Relaxed structures: TiPd3Au2

In TiPd3Au2, every Ti atom was replaced by V, Zr or Hf. Each began in the structure of TiPd3Au2, and the atoms and the lattice relaxed within its symmetry.

TiPd3Au2 (Cmmm), relaxed in HSE12 (our DFT code):
{"group": "Cmmm", "cell": {"a": 4.066, "b": 12.175, "c": 3.789}, "sites": [["Au", "4i", 0, 0.3368, 0], ["Pd", "2c", 0, 0.5, 0.5], ["Pd", "4j", 0, 0.1572, 0.5], ["Ti", "2a", 0, 0, 0]]}

VPd3Au2 (Cmmm), spin-polarized, not the ground state, relaxed in PBEsol (our DFT code):
{"group": "Cmmm", "cell": {"a": 3.945, "b": 11.942, "c": 3.837}, "sites": [["Au", "4i", 0, 0.3384, 0], ["Pd", "2c", 0, 0.5, 0.5], ["Pd", "4j", 0, 0.1601, 0.5], ["V", "2a", 0, 0, 0]]}

VPd3Au2 (Cmmm), spin-polarized, not the ground state, relaxed in BEEF-vdW (VASP):
{"group": "Cmmm", "cell": {"a": 4.056, "b": 12.308, "c": 3.937}, "sites": [["Au", "4i", 0, 0.3382, 0], ["Pd", "2c", 0, 0.5, 0.5], ["Pd", "4j", 0, 0.1609, 0.5], ["V", "2a", 0, 0, 0]]}

VPd3Au2 (Cmmm), spin-polarized, not the ground state, relaxed in HSE06 (our DFT code) (doubtful):
{"group": "Cmmm", "cell": {"a": 4.089, "b": 12.308, "c": 3.806}, "sites": [["Au", "4i", 0, 0.3368, 0], ["Pd", "2c", 0, 0.5, 0.5], ["Pd", "4j", 0, 0.1651, 0.5], ["V", "2a", 0, 0, 0]]}

ZrPd3Au2 (Cmmm), relaxed in PBEsol (our DFT code):
{"group": "Cmmm", "cell": {"a": 4.043, "b": 12.264, "c": 3.901}, "sites": [["Au", "4i", 0, 0.3359, 0], ["Pd", "2c", 0, 0.5, 0.5], ["Pd", "4j", 0, 0.1643, 0.5], ["Zr", "2a", 0, 0, 0]]}

ZrPd3Au2 (Cmmm), relaxed in BEEF-vdW (VASP):
{"group": "Cmmm", "cell": {"a": 4.152, "b": 12.576, "c": 3.982}, "sites": [["Au", "4i", 0, 0.3362, 0], ["Pd", "2c", 0, 0.5, 0.5], ["Pd", "4j", 0, 0.1625, 0.5], ["Zr", "2a", 0, 0, 0]]}

ZrPd3Au2 (Cmmm), relaxed in HSE06 (our DFT code):
{"group": "Cmmm", "cell": {"a": 4.089, "b": 12.388, "c": 3.909}, "sites": [["Au", "4i", 0, 0.3357, 0], ["Pd", "2c", 0, 0.5, 0.5], ["Pd", "4j", 0, 0.1624, 0.5], ["Zr", "2a", 0, 0, 0]]}

HfPd3Au2 (Cmmm), relaxed in PBEsol (our DFT code):
{"group": "Cmmm", "cell": {"a": 4.034, "b": 12.232, "c": 3.895}, "sites": [["Au", "4i", 0, 0.3365, 0], ["Hf", "2a", 0, 0, 0], ["Pd", "2c", 0, 0.5, 0.5], ["Pd", "4j", 0, 0.1639, 0.5]]}

HfPd3Au2 (Cmmm), relaxed in BEEF-vdW (VASP):
{"group": "Cmmm", "cell": {"a": 4.142, "b": 12.531, "c": 3.966}, "sites": [["Au", "4i", 0, 0.3369, 0], ["Hf", "2a", 0, 0, 0], ["Pd", "2c", 0, 0.5, 0.5], ["Pd", "4j", 0, 0.1616, 0.5]]}

HfPd3Au2 (Cmmm), relaxed in HSE12 (our DFT code):
{"group": "Cmmm", "cell": {"a": 4.076, "b": 12.367, "c": 3.903}, "sites": [["Au", "4i", 0, 0.336, 0], ["Hf", "2a", 0, 0, 0], ["Pd", "2c", 0, 0.5, 0.5], ["Pd", "4j", 0, 0.1618, 0.5]]}

HfPd3Au2 (Cmmm), relaxed in HSE06 (our DFT code):
{"group": "Cmmm", "cell": {"a": 4.075, "b": 12.366, "c": 3.911}, "sites": [["Au", "4i", 0, 0.3361, 0], ["Hf", "2a", 0, 0, 0], ["Pd", "2c", 0, 0.5, 0.5], ["Pd", "4j", 0, 0.1621, 0.5]]}

VPd3Au2 (Cmmm), held on the lattice of TiPd3Au2, spin-polarized, relaxed in r2SCAN (our DFT code):
{"group": "Cmmm", "cell": {"a": 4.023, "b": 12.131, "c": 3.859}, "sites": [["Au", "4i", 0, 0.338, 0], ["Pd", "2c", 0, 0.5, 0.5], ["Pd", "4j", 0, 0.1616, 0.5], ["V", "2a", 0, 0, 0]]}

VPd3Au2 (Cmmm), held on the lattice of TiPd3Au2, spin-polarized, relaxed in PBEsol (our DFT code):
{"group": "Cmmm", "cell": {"a": 3.976, "b": 12.016, "c": 3.847}, "sites": [["Au", "4i", 0, 0.3384, 0], ["Pd", "2c", 0, 0.5, 0.5], ["Pd", "4j", 0, 0.1598, 0.5], ["V", "2a", 0, 0, 0]]}

VPd3Au2 (Cmmm), held on the lattice of TiPd3Au2, spin-polarized, relaxed in BEEF-vdW (VASP):
{"group": "Cmmm", "cell": {"a": 4.093, "b": 12.33, "c": 3.916}, "sites": [["Au", "4i", 0, 0.3379, 0], ["Pd", "2c", 0, 0.5, 0.5], ["Pd", "4j", 0, 0.1604, 0.5], ["V", "2a", 0, 0, 0]]}
